Monoclinic Ga4Al4AsSb7 from first principles

The starting structure is that of AlSb (F-43m), with 1/2 of the Al replaced by Ga and 1/8 of the Sb replaced by As in one ordered arrangement.

Our DFT code relaxed the cell in r2SCAN, with our DFT code's soft PAW datasets, plane waves to 500 eV, Gaussian smearing of 0.02 eV. A copy was also relaxed with PBEsol (our DFT code).

Computing times, on virtual CPUs of a shared AMD EPYC server
Method | k-points | One run
r2SCAN (our DFT code) | 6×6×2 | 2 min on 2 CPUs
r2SCAN (VASP) | 6×6×2 | not given
PBEsol (our DFT code) | 6×6×2 | 1.8 min on 2 CPUs
SCAN (VASP) | 6×6×2 | not given
HSE06 (VASP) | 3×3×1 | not given
HSE06 (our DFT code) | 3×3×1 | 64 s on 2 CPUs
One run is the wall time to compute the 16-atom cell from scratch, at fixed geometry with those k-points, plus any analysis of its bands, orbitals and charges, which differs between methods. Semilocal runs correct the energies, forces and stresses of HSE06 (VASP) and HSE06 (our DFT code) for a coarse k-mesh, and a single run's time leaves them out.

The hardness isn't simulated, but is estimated as 0.151 times the shear modulus, by Teter's empirical rule. In tests on known covalent crystals, that was typically within 20% of the measured hardness, and at times 50% off. It leaves out the hardening of real samples by alloying, dopants and other defects.

data_Ga4Al4AsSb7
_symmetry_space_group_name_H-M 'Cm'
_symmetry_Int_Tables_number 8
_cell_length_a 14.289
_cell_length_b 4.318
_cell_length_c 14.921
_cell_angle_alpha 90
_cell_angle_beta 100.11
_cell_angle_gamma 90
loop_
_atom_site_label
_atom_site_fract_x
_atom_site_fract_y
_atom_site_fract_z
Al1 0.0122 0 0.0005
Al2 0.4962 0 0.2476
Al3 0.2481 0 0.3722
Al4 0.2494 0 0.885
Ga1 0.7457 0 0.1149
Ga2 0.9992 0 0.501
Ga3 0.7495 0 0.628
Ga4 0.5 0 0.7513
As1 0.1889 0 0.0313
Sb1 0.9351 0 0.1512
Sb2 0.6855 0 0.2748
Sb3 0.4369 0 0.4066
Sb4 0.1869 0 0.5321
Sb5 0.9374 0 0.6575
Sb6 0.6884 0 0.7866
Sb7 0.4407 0 0.9093

At 0 K, PBEsol finds no imaginary vibration at the zone centre.

Property | Method and value
Formation energy (eV/atom) | r2SCAN gives −0.273, PBEsol gives −0.139
Bulk modulus (GPa) | PBEsol gives 54
Vickers hardness estimate (GPa) | PBEsol gives 4.7
Shear modulus (GPa) | PBEsol gives 31